Relaxed structures: V5Ni

Films of V5Ni with (010) faces were cut to different thicknesses. Each has the bulk's composition, and bare surfaces. Indices refer to the conventional cell of the ordered crystal (Cmmm). On the cubic axes of the simpler crystal in which V and Ni aren't told apart, (010) is of the type {110}. The in-plane lattice was held at the bulk's, and all atoms relaxed.

The (010) surface of V5Ni (Cmmm), 6.0 Å film, relaxed in r2SCAN:
6
Lattice="4.2347 0.0017 0 -0.0012 2.9795 0 0 0 17.0677" pbc="T T F"
V 0 0 6.573
V 2.117 1.491 6.581
V 2.117 0.001 8.534
Ni -0.001 1.49 8.534
V 0 0 10.494
V 2.117 1.491 10.487

The (010) surface of V5Ni (Cmmm), 6.0 Å film, relaxed in PBEsol:
6
Lattice="4.1781 0.0011 0 -0.0016 2.9655 0 0 0 17.0677" pbc="T T F"
V 0 0 6.586
V 2.088 1.483 6.576
V 2.089 0.001 8.534
Ni -0.001 1.483 8.534
V 0 0 10.482
V 2.088 1.483 10.492

The (010) surface of V5Ni (Cmmm), 12.0 Å film, relaxed in r2SCAN:
12
Lattice="4.2347 0.0017 0 -0.0012 2.9795 0 0 0 23.0925" pbc="T T F"
V 0 0 6.588
V 2.117 1.491 6.602
V 2.117 0.001 8.505
Ni -0.001 1.49 8.528
V 2.117 1.491 10.507
V 0 0 10.587
V 2.117 0.001 12.505
V -0.001 1.49 12.585
V 0 0 14.587
Ni 2.117 1.491 14.564
V 2.117 0.001 16.504
V -0.001 1.49 16.49

The (010) surface of V5Ni (Cmmm), 12.0 Å film, relaxed in PBEsol:
12
Lattice="4.1781 0.0011 0 -0.0016 2.9655 0 0 0 23.0925" pbc="T T F"
V 0 0 6.594
V 2.088 1.483 6.611
V 2.089 0.001 8.514
Ni -0.001 1.483 8.54
V 2.088 1.483 10.505
V 0 0 10.583
V 2.089 0.001 12.509
V -0.001 1.483 12.587
V 0 0 14.578
Ni 2.088 1.483 14.553
V 2.089 0.001 16.498
V -0.001 1.483 16.481

The (010) surface of V5Ni (Cmmm), 18.1 Å film, relaxed in r2SCAN:
18
Lattice="4.2347 0.0017 0 -0.0012 2.9795 0 0 0 29.1172" pbc="T T F"
V 0 0 6.581
V 2.117 1.491 6.6
V 2.117 0.001 8.506
Ni -0.001 1.49 8.521
V 2.117 1.491 10.501
V 0 0 10.583
V 2.117 0.001 12.52
V -0.001 1.49 12.586
V 0 0 14.559
Ni 2.117 1.491 14.559
V -0.001 1.49 16.531
V 2.117 0.001 16.597
V 0 0 18.534
V 2.117 1.491 18.616
V 2.117 0.001 20.612
Ni -0.001 1.49 20.596
V 0 0 22.537
V 2.117 1.491 22.517

The (010) surface of V5Ni (Cmmm), 18.1 Å film, relaxed in PBEsol:
18
Lattice="4.1781 0.0011 0 -0.0016 2.9655 0 0 0 29.1172" pbc="T T F"
V 0 0 6.594
V 2.088 1.483 6.616
V 2.089 0.001 8.52
Ni -0.001 1.483 8.539
V 2.088 1.483 10.506
V 0 0 10.587
V 2.089 0.001 12.526
V -0.001 1.483 12.593
V 0 0 14.559
Ni 2.088 1.483 14.559
V -0.001 1.483 16.524
V 2.089 0.001 16.592
V 0 0 18.53
V 2.088 1.483 18.612
V 2.089 0.001 20.597
Ni -0.001 1.483 20.578
V 0 0 22.523
V 2.088 1.483 22.501
